Crystal record: C22Cl14 (C2/m)

C22Cl14 was derived from C22F14 (C2/m) by replacing F by Cl.

Our DFT code relaxed the cell in r2SCAN+D3(BJ), with our DFT code's soft PAW datasets, plane waves to 500 eV, Gaussian smearing of 0.02 eV. A copy was also relaxed with the hybrid HSE06+D3 (VASP).

Computing times, on virtual CPUs of a shared AMD EPYC server
Method | k-points | One run
r2SCAN+D3(BJ) (our DFT code) | 3×3×2 | 45 s on 2 CPUs
r2SCAN+D3(BJ) (VASP) | 3×3×2 | not given
SCAN+rVV10 (VASP) | 3×3×2 | not given
r2SCAN+rVV10 (our DFT code) | 3×3×2 | 22 s on 2 CPUs
HSE06+D3 (VASP) | 3×3×2 | not given
ωB97X (VASP) | 2×2×1 | not given
One run is the wall time to compute the 36-atom cell from scratch, at fixed geometry with those k-points, plus any analysis of its bands, orbitals and charges, which differs between methods. Semilocal runs correct the energies, forces and stresses of HSE06+D3 (VASP) for a coarse k-mesh, and a single run's time leaves them out.

The cell's proportions changed by 38% as it relaxed. A machine-learned potential finds that this structure, once disturbed, distorts and gains at least 8 meV per atom. The formation energy's elemental references include diamond-cubic C. HSE06+D3 (VASP): In tests on layered crystals, this functional mostly had a layer's own lattice within 1%, but put the layers 2 to 3% too far apart. The HSE06+D3 k-mesh is coarse, which can put its gap about 0.05 eV off.

data_C22Cl14
_symmetry_space_group_name_H-M 'C2/m'
_symmetry_Int_Tables_number 12
_cell_length_a 8.825
_cell_length_b 8.81
_cell_length_c 16.481
_cell_angle_alpha 90
_cell_angle_beta 92.06
_cell_angle_gamma 90
loop_
_atom_site_label
_atom_site_fract_x
_atom_site_fract_y
_atom_site_fract_z
C1 0.4524 0.3622 0.0327
C2 0.9025 0 0.0664
C3 0.8037 0 0.131
C4 0.7172 0 0.1864
C5 0.6182 0 0.251
C6 0.0685 0.3626 0.2848
C7 0.4725 0.1378 0.3502
C8 0.4231 0 0.3823
Cl1 0.3928 0.1948 0.0731
Cl2 0.1289 0.1951 0.245
Cl3 0.0835 0.1945 0.6085
Cl4 0.302 0 0.4607

Property | Method and value
Band gap (eV) | r2SCAN+D3(BJ) gives 1.96, HSE06+D3 gives 2.59
Formation energy (eV/atom) | r2SCAN+D3(BJ) gives 0.009
Volume per atom (Å³) | r2SCAN+D3(BJ) gives 17.79, HSE06+D3 gives 18.92
Harmonic-mean electron mass (m_e) | r2SCAN+D3(BJ) gives 1.525

In r2SCAN+D3(BJ) the gap is direct; the valence edge is mainly C p and Cl p; the conduction edge is mainly C p. ωB97X typically makes a semiconductor's gap 4.2 eV too wide. The hybrid ωB97X in the program VASP disagrees on the band gap, giving 6.69 eV.

At 0 K, rVV10 in our DFT code finds it unstable, with imaginary vibration at the zone centre (down to 39i cm⁻¹).